Relaxed structures: La3Pt2In3

In La3Pt2In3, one La atom in 9 was replaced by Ca or Gd. All runs used one cell of 24 atoms, in which the atoms and the lattice relaxed.

La3Pt2In3 (started in P-62m), relaxed in HSE06 (our DFT code):
{"group": "P31m", "cell": {"a": 7.886, "c": 3.926}, "sites": [["In", "3c", 0, 0.2286, 0.5002], ["La", "3c", 0, 0.5806, 0.9999], ["Pt", "2b", "1/3", "2/3", 0.4998]]}

La3Pt2In3 (started in P-62m), relaxed in HSE12s (our DFT code):
{"group": "P31m", "cell": {"a": 7.884, "c": 3.943}, "sites": [["In", "3c", 0, 0.2289, 0.5001], ["La", "3c", 0, 0.5812, 0.9999], ["Pt", "2b", "1/3", "2/3", 0.4999]]}

La3Pt2In3 (started in P-62m), relaxed in optB88-vdW (CP2K):
{"group": "P31m", "cell": {"a": 7.959, "c": 3.944}, "sites": [["In", "3c", 0, 0.229, 0.4997], ["La", "3c", 0, 0.5822, 0.0001], ["Pt", "2b", "1/3", "2/3", 0.5003]]}

Ca substituting for La in La3Pt2In3 (P-62m), 1 in 9, relaxed in PBEsol (our DFT code):
24
Lattice="3.8636 -6.7446 3.8758 3.8636 6.7446 3.8758 -7.7275 0 3.8762" pbc="T T T"
In 0.918 -1.544 2.036
In -1.773 0 1.979
In 0.918 1.544 2.036
La 2.281 -3.932 3.892
La -1.631 -2.841 3.872
La -4.531 0 3.902
Ca 3.24 0 3.882
La -1.631 2.841 3.872
La 2.281 3.932 3.892
In 0.897 -1.528 5.746
In 0.897 1.528 5.746
Pt -0.014 -4.512 5.806
Pt -3.865 -2.281 5.815
Pt 3.89 -2.276 5.819
In -1.815 0 5.806
Pt -3.865 2.281 5.815
Pt 3.89 2.276 5.819
Pt -0.014 4.512 5.806
La -1.629 -2.82 7.741
La 3.231 0 7.714
La -1.629 2.82 7.741
In 0.878 -1.537 9.66
In -1.807 0 9.658
In 0.878 1.537 9.66

Ca substituting for La in La3Pt2In3 (P-62m), 1 in 9, relaxed in HSE06 (our DFT code):
24
Lattice="3.9141 -6.8541 3.9129 3.9141 6.8541 3.9129 -7.828 0 3.9128" pbc="T T T"
In 0.923 -1.569 2.018
In -1.778 0 1.983
In 0.923 1.569 2.018
La 2.297 -3.966 3.928
La -1.648 -2.897 3.907
La -4.578 0 3.927
Ca 3.286 0 3.917
La -1.648 2.897 3.907
La 2.297 3.966 3.928
In 0.902 -1.544 5.824
In -1.825 0 5.813
In 0.902 1.544 5.824
Pt -0.017 -4.584 5.866
Pt -3.916 -2.314 5.865
Pt 3.941 -2.303 5.876
Pt -3.916 2.314 5.865
Pt 3.941 2.303 5.876
Pt -0.017 4.584 5.866
La -1.654 -2.855 7.82
La 3.274 0 7.797
La -1.654 2.855 7.82
In 0.885 -1.574 9.766
In -1.806 0 9.817
In 0.885 1.574 9.766

Ca substituting for La in La3Pt2In3 (P-62m), 1 in 9, relaxed in HSE12s (our DFT code):
24
Lattice="3.9116 -6.8492 3.9306 3.9116 6.8492 3.9306 -7.8227 0 3.9301" pbc="T T T"
In 0.925 -1.57 2.033
In -1.782 0 1.993
In 0.925 1.57 2.033
La 2.298 -3.969 3.947
La -1.647 -2.894 3.923
La -4.581 0 3.948
Ca 3.289 0 3.933
La -1.647 2.894 3.923
La 2.298 3.969 3.947
In 0.904 -1.545 5.838
In -1.823 0 5.836
In 0.904 1.545 5.838
Pt -0.018 -4.581 5.893
Pt -3.914 -2.308 5.893
Pt 3.937 -2.294 5.901
Pt -3.914 2.308 5.893
Pt 3.937 2.294 5.901
Pt -0.018 4.581 5.893
La 3.264 0 7.831
La -1.649 -2.846 7.855
La -1.649 2.846 7.855
In 0.887 -1.574 9.816
In 0.887 1.574 9.816
In -1.808 0 9.86

Ca substituting for La in La3Pt2In3 (P-62m), 1 in 9, relaxed in optB88-vdW (CP2K):
24
Lattice="3.9515 -6.9011 3.9305 3.9515 6.9011 3.9305 -7.9025 0 3.9301" pbc="T T T"
In 0.935 -1.573 2.048
In -1.81 0 1.976
In 0.935 1.573 2.048
La 2.325 -4.016 3.94
La -1.66 -2.897 3.927
Ca 3.311 0 3.936
La -1.66 2.897 3.927
La 2.325 4.016 3.94
La -4.629 0 3.957
In 0.921 -1.558 5.833
In 0.921 1.558 5.833
Pt -0.011 -4.615 5.891
Pt -3.954 -2.311 5.903
Pt 3.965 -2.308 5.892
In -1.855 0 5.906
Pt -3.954 2.311 5.903
Pt 3.965 2.308 5.892
Pt -0.011 4.615 5.891
La 3.297 0 7.823
La -1.656 -2.876 7.856
La -1.656 2.876 7.856
In 0.9 -1.576 9.809
In -1.841 0 9.8
In 0.9 1.576 9.809

Gd substituting for La in La3Pt2In3 (P-62m), 1 in 9, spin-polarized, relaxed in PBEsol (our DFT code):
24
Lattice="3.8744 -6.7214 3.8688 3.8744 6.7214 3.8688 -7.7496 0 3.8697" pbc="T T T"
In -1.791 0 2.03
In 0.913 -1.542 2.104
In 0.913 1.542 2.104
La 2.293 -3.975 3.885
La -1.658 -2.847 3.864
La -4.557 0 3.915
Gd 3.281 0 3.868
La -1.658 2.847 3.864
La 2.293 3.975 3.885
In 0.903 -1.528 5.658
In 0.903 1.528 5.658
Pt -0.013 -4.504 5.792
Pt 3.883 -2.219 5.763
In -1.798 0 5.825
Pt 3.883 2.219 5.763
Pt -0.013 4.504 5.792
Pt -3.882 -2.227 5.855
Pt -3.882 2.227 5.855
La -1.615 -2.838 7.728
La 3.247 0 7.692
La -1.615 2.838 7.728
In 0.881 -1.518 9.644
In -1.801 0 9.565
In 0.881 1.518 9.644

Gd substituting for La in La3Pt2In3 (P-62m), 1 in 9, spin-polarized, relaxed in HSE06 (our DFT code):
24
Lattice="3.9246 -6.8175 3.909 3.9246 6.8175 3.909 -7.8492 0 3.909" pbc="T T T"
In 0.922 -1.562 2.13
In -1.805 0 2.053
In 0.922 1.562 2.13
La 2.318 -4.018 3.927
La -1.683 -2.897 3.903
Gd 3.339 0 3.907
La -1.683 2.897 3.903
La 2.318 4.018 3.927
La -4.608 0 3.951
In 0.912 -1.546 5.716
In 0.912 1.546 5.716
Pt 3.934 -2.241 5.825
Pt 3.934 2.241 5.825
Pt -0.016 -4.572 5.854
Pt -3.934 -2.256 5.91
In -1.813 0 5.861
Pt -3.934 2.256 5.91
Pt -0.016 4.572 5.854
La -1.644 -2.876 7.808
La 3.299 0 7.775
La -1.644 2.876 7.808
In 0.891 -1.539 9.74
In -1.813 0 9.685
In 0.891 1.539 9.74

Gd substituting for La in La3Pt2In3 (P-62m), 1 in 9, spin-polarized, relaxed in HSE12s (our DFT code):
24
Lattice="3.9229 -6.8166 3.9257 3.9229 6.8166 3.9257 -7.8461 0 3.926" pbc="T T T"
In 0.924 -1.564 2.142
In -1.809 0 2.067
In 0.924 1.564 2.142
La 2.321 -4.024 3.946
La -1.682 -2.897 3.919
Gd 3.339 0 3.923
La -1.682 2.897 3.919
La 2.321 4.024 3.946
La -4.615 0 3.969
In 0.913 -1.547 5.735
In 0.913 1.547 5.735
Pt 3.933 -2.239 5.85
Pt 3.933 2.239 5.85
Pt -0.016 -4.572 5.88
Pt -3.933 -2.254 5.936
In -1.813 0 5.877
Pt -3.933 2.254 5.936
Pt -0.016 4.572 5.88
La -1.64 -2.87 7.84
La 3.29 0 7.808
La -1.64 2.87 7.84
In -1.813 0 9.732
In 0.891 -1.54 9.784
In 0.891 1.54 9.784
